Sn3Cd4S3Se4 (R3m)

Sn3Cd4S3Se4 was derived from Sn3Ge4S3Se4 (R3m; itself made from GeSe by substitution) by replacing Ge by Cd.

We optimised the atoms and lattice with plane-wave PBEsol in VASP, keeping the symmetry. For comparison we relaxed it with the machine-learned potential PET-OMat-S.

Computing times, on virtual CPUs of a shared Intel Xeon server
Method | k-points | One run
PBEsol (VASP) | 9×9×9 | 4.1 min on 8 CPUs
r2SCAN (VASP) | 9×9×9 | 7.8 min on 16 CPUs
SCAN+rVV10 (VASP) | 9×9×9 | 7.2 min on 8 CPUs
PET-OMat-S | n/a | under 1 s on 1 CPU
One run is the wall time to compute the 14-atom cell from scratch, at fixed geometry with those k-points, plus any analysis of its bands, orbitals and charges, which differs between methods.

The formation energy's elemental references include the S8 molecule. The density of states is a broadened average over interpolated bands, and can be 20% or more from the value at the Fermi level itself.

data_Sn3Cd4S3Se4
_symmetry_space_group_name_H-M 'R3m'
_symmetry_Int_Tables_number 160
_cell_length_a 4.011
_cell_length_b 4.011
_cell_length_c 68.932
_cell_angle_alpha 90
_cell_angle_beta 90
_cell_angle_gamma 120
loop_
_atom_site_label
_atom_site_fract_x
_atom_site_fract_y
_atom_site_fract_z
S1 0 0 0.2189
S2 0 0 0.0658
S3 0 0 0.3563
Cd1 0 0 0.0007
Cd2 0 0 0.2875
Cd3 0 0 0.5743
Cd4 0 0 0.7104
Se1 0 0 0.6442
Se2 0 0 0.9303
Se3 0 0 0.5019
Se4 0 0 0.7827
Sn1 0 0 0.8618
Sn2 0 0 0.1423
Sn3 0 0 0.4228

Property | PBEsol | PET-OMat-S
Formation energy (eV/atom) | −0.471 | −0.456
Volume per atom (Å³) | 22.87 | 24.16
Density of states within 0.4 eV of E_F (states/eV per atom) | 0.11 | n/a

It has no band gap in PBEsol.

At 0 K, PET-OMat-S finds a vibration that is very soft or unstable.